Relaxed structures: KAg2VO4

One point defect at a time was put into KAg2VO4: V vacancy; V-on-Ag antisite. The perfect cell has 32 atoms. Its lattice was held, and the atoms relaxed.

KAg2VO4 (I-42m), relaxed in r2SCAN:
{"group": "I-42m", "cell": {"a": 5.868, "c": 7.056}, "sites": [["Ag", "4d", 0, 0.5, 0.25], ["K", "2a", 0, 0, 0], ["O", "8i", 0.1701, 0.1701, 0.6409], ["V", "2b", 0, 0, 0.5]]}

KAg2VO4 (I-42m), relaxed in r2SCAN+rVV10:
{"group": "I-42m", "cell": {"a": 5.854, "c": 6.929}, "sites": [["Ag", "4d", 0, 0.5, 0.25], ["K", "2a", 0, 0, 0], ["O", "8i", 0.1706, 0.1706, 0.6432], ["V", "2b", 0, 0, 0.5]]}

A neutral V vacancy in KAg2VO4 (I-42m), 32-atom cell, spin-polarized, relaxed in r2SCAN:
{"group": "I-4m2", "cell": {"a": 8.299, "c": 14.111}, "sites": [["Ag", "16j", 0.2443, 0.2509, 0.3926], ["K", "4e", 0, 0, 0.2587], ["K", "4f", 0, 0.5, 0.5035], ["O", "8i", 0, 0.1697, 0.9284], ["O", "8i", 0, 0.1982, 0.4142], ["O", "8i", 0, 0.3296, 0.1792], ["O", "8i", 0, 0.3312, 0.6783], ["V", "2a", 0, 0, 0], ["V", "2c", 0, 0.5, 0.25], ["V", "2d", 0, 0.5, 0.75]]}

A neutral V vacancy in KAg2VO4 (I-42m), 32-atom cell, spin-polarized, relaxed in PBEsol (doubtful):
{"group": "I-4m2", "cell": {"a": 8.194, "c": 14.146}, "sites": [["Ag", "16j", 0.2415, 0.2509, 0.3973], ["K", "4e", 0, 0, 0.2583], ["K", "4f", 0, 0.5, 0.5035], ["O", "8i", 0, 0.1718, 0.9276], ["O", "8i", 0, 0.1961, 0.4084], ["O", "8i", 0, 0.3279, 0.1783], ["O", "8i", 0, 0.3297, 0.6775], ["V", "2a", 0, 0, 0], ["V", "2c", 0, 0.5, 0.25], ["V", "2d", 0, 0.5, 0.75]]}

A neutral V vacancy in KAg2VO4 (I-42m), 32-atom cell, spin-polarized, relaxed in r2SCAN+rVV10:
{"group": "I-4m2", "cell": {"a": 8.279, "c": 13.859}, "sites": [["Ag", "16j", 0.2435, 0.2497, 0.3936], ["K", "4e", 0, 0, 0.2586], ["K", "4f", 0, 0.5, 0.5028], ["O", "8i", 0, 0.17, 0.9269], ["O", "8i", 0, 0.1956, 0.4159], ["O", "8i", 0, 0.3293, 0.1778], ["O", "8i", 0, 0.3306, 0.6774], ["V", "2a", 0, 0, 0], ["V", "2c", 0, 0.5, 0.25], ["V", "2d", 0, 0.5, 0.75]]}

A neutral V-on-Ag antisite in KAg2VO4 (I-42m), 32-atom cell, spin-polarized, relaxed in r2SCAN:
{"group": "I-4", "cell": {"a": 8.299, "c": 14.111}, "sites": [["Ag", "2a", 0, 0, 0], ["Ag", "2b", 0, 0, 0.5], ["Ag", "2d", 0, 0.5, 0.75], ["Ag", "4e", 0, 0, 0.2752], ["Ag", "4f", 0, 0.5, 0.5245], ["K", "8g", 0.2422, 0.2448, 0.1192], ["O", "8g", 0.0658, 0.7008, 0.1975], ["O", "8g", 0.0766, 0.2534, 0.4518], ["O", "8g", 0.0858, 0.2397, 0.9356], ["O", "8g", 0.0891, 0.7614, 0.7032], ["V", "2c", 0, 0.5, 0.25], ["V", "8g", 0.235, 0.2569, 0.3725]]}

A neutral V-on-Ag antisite in KAg2VO4 (I-42m), 32-atom cell, spin-polarized, relaxed in PBEsol:
{"group": "I-4", "cell": {"a": 8.194, "c": 14.146}, "sites": [["Ag", "2a", 0, 0, 0], ["Ag", "2b", 0, 0, 0.5], ["Ag", "2d", 0, 0.5, 0.75], ["Ag", "4e", 0, 0, 0.2818], ["Ag", "4f", 0, 0.5, 0.5318], ["K", "8g", 0.2385, 0.2445, 0.1196], ["O", "8g", 0.0672, 0.6975, 0.1974], ["O", "8g", 0.0758, 0.2547, 0.453], ["O", "8g", 0.0829, 0.2391, 0.935], ["O", "8g", 0.0871, 0.7619, 0.7029], ["V", "2c", 0, 0.5, 0.25], ["V", "8g", 0.2343, 0.2562, 0.3733]]}

A neutral V-on-Ag antisite in KAg2VO4 (I-42m), 32-atom cell, spin-polarized, relaxed in r2SCAN+rVV10:
{"group": "I-4", "cell": {"a": 8.279, "c": 13.859}, "sites": [["Ag", "2a", 0, 0, 0], ["Ag", "2b", 0, 0, 0.5], ["Ag", "2d", 0, 0.5, 0.75], ["Ag", "4e", 0, 0, 0.271], ["Ag", "4f", 0, 0.5, 0.5233], ["K", "8g", 0.2435, 0.2463, 0.1194], ["O", "8g", 0.0666, 0.7041, 0.1994], ["O", "8g", 0.0758, 0.2531, 0.4515], ["O", "8g", 0.0849, 0.2408, 0.9369], ["O", "8g", 0.0872, 0.7602, 0.7044], ["V", "2c", 0, 0.5, 0.25], ["V", "8g", 0.2362, 0.2559, 0.3719]]}
